Relaxed structures: CdZn5S3Se3

One point defect at a time was put into CdZn5S3Se3: S vacancy (site 3 of 3); Zn vacancy (site 2 of 3). The perfect cell has 24 atoms. Its lattice was held, and the atoms relaxed.

CdZn5S3Se3 (R3), relaxed in r2SCAN:
{"group": "R3", "cell": {"a": 6.853, "c": 19.511}, "sites": [["Cd", "3a", 0, 0, 0.4977], ["S", "3a", 0, 0, 0.0437], ["S", "3a", 0, 0, 0.3687], ["S", "3a", 0, 0, 0.7059], ["Se", "9b", 0.0033, 0.6475, 0.5444], ["Zn", "3a", 0, 0, 0.1639], ["Zn", "3a", 0, 0, 0.826], ["Zn", "9b", 0.0011, 0.6713, 0.0036]]}

A neutral S vacancy (site 3 of 3) in CdZn5S3Se3 (R3), 24-atom cell, relaxed in r2SCAN:
23
Lattice="-6.8526 0 0 3.4263 -5.9345 0 3.4263 -1.9782 13.0073" pbc="T T T"
Se 1.191 -5.802 2.274
Se -2.194 -4.065 2.274
Se 1.003 -2.002 2.274
Zn 3.426 -5.935 3.259
Zn 0 -3.956 3.342
Cd -3.426 -1.978 3.3
S 3.426 -5.935 5.619
S 0 -3.956 5.691
S -3.426 -1.978 5.834
Zn 1.181 -5.92 6.505
Zn -2.291 -3.998 6.505
Zn 1.11 -1.952 6.505
Se 1.228 -5.924 8.979
Se -2.318 -4.037 8.979
Se 1.09 -1.909 8.979
Zn -3.426 -1.978 9.625
Zn 0 -3.956 9.678
Cd 3.426 -5.935 10.776
S 0 -3.956 12.115
S -3.426 -1.978 12.054
Zn 1.091 -5.952 12.823
Zn -2.274 -3.904 12.823
Zn 1.182 -2.014 12.823

A neutral S vacancy (site 3 of 3) in CdZn5S3Se3 (R3), 24-atom cell, relaxed in PBEsol:
23
Lattice="-6.8051 0 0 3.4025 -5.8934 0 3.4025 -1.9645 12.9288" pbc="T T T"
Se 1.178 -5.762 2.256
Se -2.176 -4.032 2.256
Se 0.998 -1.993 2.256
Zn 3.403 -5.893 3.232
Zn 0 -3.929 3.334
Cd -3.403 -1.964 3.278
S 3.403 -5.893 5.582
S 0 -3.929 5.671
S -3.403 -1.964 5.801
Zn 1.177 -5.88 6.464
Zn -2.278 -3.973 6.464
Zn 1.101 -1.934 6.464
Se 1.237 -5.883 8.935
Se -2.311 -4.023 8.935
Se 1.074 -1.881 8.935
Zn 0 -3.929 9.631
Zn -3.403 -1.964 9.579
Cd 3.403 -5.893 10.717
S 0 -3.929 12.036
S -3.403 -1.964 11.979
Zn 1.108 -5.909 12.729
Zn -2.269 -3.899 12.729
Zn 1.161 -1.979 12.729

A neutral Zn vacancy (site 2 of 3) in CdZn5S3Se3 (R3), 24-atom cell, spin-polarized, relaxed in r2SCAN:
23
Lattice="-6.8526 0 0 3.4263 -5.9345 0 3.4263 -1.9782 13.0073" pbc="T T T"
Se 1.399 -5.798 2.418
Se -2.294 -4.247 2.418
Se 0.895 -1.824 2.418
Cd -3.426 -1.978 3.206
Zn 0 -3.956 3.275
S 0 -3.956 5.634
S 3.426 -5.935 5.784
S -3.426 -1.978 5.764
Zn 1.182 -5.922 6.355
Zn -2.293 -3.997 6.355
Zn 1.111 -1.95 6.355
Se 0.968 -5.91 8.883
Se -2.176 -3.818 8.883
Se 1.208 -2.141 8.883
Cd 3.426 -5.935 9.757
Zn -3.426 -1.978 9.855
Zn 0 -3.956 9.965
S -3.426 -1.978 12.168
S 3.426 -5.935 12.293
S 0 -3.956 12.29
Zn 4.594 -7.886 12.998
Zn 1.152 -5.97 12.998
Zn 4.532 -3.947 12.998

A neutral Zn vacancy (site 2 of 3) in CdZn5S3Se3 (R3), 24-atom cell, spin-polarized, relaxed in PBEsol:
23
Lattice="-6.8051 0 0 3.4025 -5.8934 0 3.4025 -1.9645 12.9288" pbc="T T T"
Zn 1.165 -5.871 0.002
Zn -2.265 -3.966 0.002
Zn 1.1 -1.949 0.002
Se 1.432 -5.764 2.419
Se -2.305 -4.252 2.419
Se 0.873 -1.771 2.419
Zn 0 -3.929 3.242
Cd -3.403 -1.964 3.18
S 0 -3.929 5.594
S 3.403 -5.893 5.7
S -3.403 -1.964 5.724
Zn 1.177 -5.879 6.309
Zn -2.278 -3.973 6.309
Zn 1.1 -1.934 6.309
Se 0.971 -5.866 8.82
Se -2.164 -3.801 8.82
Se 1.192 -2.119 8.82
Cd 3.403 -5.893 9.724
Zn -3.403 -1.964 9.789
Zn 0 -3.929 9.912
S -3.403 -1.964 12.092
S 3.403 -5.893 12.237
S 0 -3.929 12.226
